Relaxed structures: Fe3Co2

In Fe3Co2, every Co atom was replaced by Ni, Pd or Pt. Each began in the structure of Fe3Co2, and the atoms and the lattice relaxed within its symmetry.

Fe3Ni2 (Fmmm), spin-polarized, relaxed in PBEsol (VASP):
{"group": "Fmmm", "cell": {"a": 3.047, "b": 3.758, "c": 18.903}, "sites": [["Fe", "4a", 0, 0, 0], ["Fe", "8i", 0, 0, 0.3969], ["Ni", "8i", 0, 0, 0.2012]]}

Fe3Pd2 (I4/mmm), spin-polarized, relaxed in PBEsol (VASP):
{"group": "I4/mmm", "cell": {"a": 2.835, "c": 15.86}, "sites": [["Fe", "2a", 0, 0, 0], ["Fe", "4e", 0, 0, 0.4126], ["Pd", "4e", 0, 0, 0.188]]}

Fe3Pd2 (Fmmm), held on the lattice of Fe3Co2, spin-polarized, relaxed in PBEsol (VASP):
{"group": "Fmmm", "cell": {"a": 2.784, "b": 3.945, "c": 19.77}, "sites": [["Fe", "4a", 0, 0, 0], ["Fe", "8i", 0, 0, 0.4081], ["Pd", "8i", 0, 0, 0.1937]]}
